Relaxed structures: TaNb5Ir2

One point defect at a time was put into TaNb5Ir2: Nb vacancy (site 1 of 2); Ir-on-Ta antisite; Nb-on-Ir antisite. The perfect cell has 32 atoms. Its lattice was held, and the atoms relaxed.

A neutral Nb vacancy (site 1 of 2) in TaNb5Ir2 (P-4m2), 32-atom cell, relaxed in r2SCAN:
{"group": "I-4m2", "cell": {"a": 10.279, "c": 10.331}, "sites": [["Ir", "8i", 0, 0.2494, 0.6273], ["Ir", "8i", 0, 0.2515, 0.1285], ["Nb", "2b", 0, 0, 0.5], ["Nb", "4f", 0, 0.5, 0.5007], ["Nb", "16j", 0.1243, 0.2481, 0.8779], ["Nb", "16j", 0.1254, 0.2475, 0.3757], ["Ta", "2c", 0, 0.5, 0.25], ["Ta", "2d", 0, 0.5, 0.75], ["Ta", "4e", 0, 0, 0.2358]]}

A neutral Nb vacancy (site 1 of 2) in TaNb5Ir2 (P-4m2), 32-atom cell, relaxed in PBEsol:
{"group": "I-4m2", "cell": {"a": 10.21, "c": 10.263}, "sites": [["Ir", "8i", 0, 0.2492, 0.6275], ["Ir", "8i", 0, 0.2518, 0.1281], ["Nb", "2b", 0, 0, 0.5], ["Nb", "4f", 0, 0.5, 0.5007], ["Nb", "16j", 0.1246, 0.2482, 0.8779], ["Nb", "16j", 0.1252, 0.2474, 0.3757], ["Ta", "2c", 0, 0.5, 0.25], ["Ta", "2d", 0, 0.5, 0.75], ["Ta", "4e", 0, 0, 0.2348]]}

A neutral Ir-on-Ta antisite in TaNb5Ir2 (P-4m2), 32-atom cell, relaxed in r2SCAN:
{"group": "I-4m2", "cell": {"a": 10.279, "c": 10.331}, "sites": [["Ir", "2a", 0, 0, 0], ["Ir", "8i", 0, 0.2484, 0.3747], ["Ir", "8i", 0, 0.2535, 0.872], ["Nb", "2c", 0, 0.5, 0.25], ["Nb", "2d", 0, 0.5, 0.75], ["Nb", "4e", 0, 0, 0.2453], ["Nb", "16j", 0.1249, 0.2472, 0.1234], ["Nb", "16j", 0.1253, 0.2488, 0.6232], ["Ta", "2b", 0, 0, 0.5], ["Ta", "4f", 0, 0.5, 0.0006]]}

A neutral Ir-on-Ta antisite in TaNb5Ir2 (P-4m2), 32-atom cell, relaxed in PBEsol:
{"group": "I-4m2", "cell": {"a": 10.21, "c": 10.263}, "sites": [["Ir", "2a", 0, 0, 0], ["Ir", "8i", 0, 0.2486, 0.3748], ["Ir", "8i", 0, 0.2534, 0.8722], ["Nb", "2c", 0, 0.5, 0.25], ["Nb", "2d", 0, 0.5, 0.75], ["Nb", "4e", 0, 0, 0.2457], ["Nb", "16j", 0.1249, 0.247, 0.1236], ["Nb", "16j", 0.1252, 0.2489, 0.6233], ["Ta", "2b", 0, 0, 0.5], ["Ta", "4f", 0, 0.5, 0.0006]]}

A neutral Nb-on-Ir antisite in TaNb5Ir2 (P-4m2), 32-atom cell, relaxed in r2SCAN:
{"group": "Imm2", "cell": {"a": 10.279, "b": 10.279, "c": 10.331}, "sites": [["Ir", "2a", 0, 0, 0.8757], ["Ir", "2b", 0, 0.5, 0.3763], ["Ir", "2b", 0, 0.5, 0.8761], ["Ir", "8e", 0.25, 0.25, 0.6241], ["Nb", "2a", 0, 0, 0.3743], ["Nb", "4c", 0.124, 0.5, 0.6242], ["Nb", "4c", 0.1241, 0.5, 0.1257], ["Nb", "4c", 0.1256, 0, 0.6259], ["Nb", "4c", 0.1261, 0, 0.123], ["Nb", "4d", 0, 0.251, 0.7511], ["Nb", "4d", 0, 0.252, 0.249], ["Nb", "8e", 0.2485, 0.3735, 0.8753], ["Nb", "8e", 0.249, 0.1242, 0.8751], ["Ta", "4d", 0, 0.2509, 0.9993], ["Ta", "4d", 0, 0.2522, 0.5015]]}

A neutral Nb-on-Ir antisite in TaNb5Ir2 (P-4m2), 32-atom cell, relaxed in PBEsol:
{"group": "Imm2", "cell": {"a": 10.21, "b": 10.21, "c": 10.263}, "sites": [["Ir", "2a", 0, 0, 0.8756], ["Ir", "2b", 0, 0.5, 0.3761], ["Ir", "2b", 0, 0.5, 0.876], ["Ir", "8e", 0.25, 0.25, 0.6242], ["Nb", "2a", 0, 0, 0.3743], ["Nb", "4c", 0.1243, 0.5, 0.6243], ["Nb", "4c", 0.1243, 0.5, 0.1258], ["Nb", "4c", 0.1254, 0, 0.6264], ["Nb", "4c", 0.1258, 0, 0.1227], ["Nb", "4d", 0, 0.251, 0.7509], ["Nb", "4d", 0, 0.2523, 0.2493], ["Nb", "8e", 0.2482, 0.3739, 0.8752], ["Nb", "8e", 0.249, 0.1245, 0.8751], ["Ta", "4d", 0, 0.2509, 0.9995], ["Ta", "4d", 0, 0.2526, 0.5012]]}
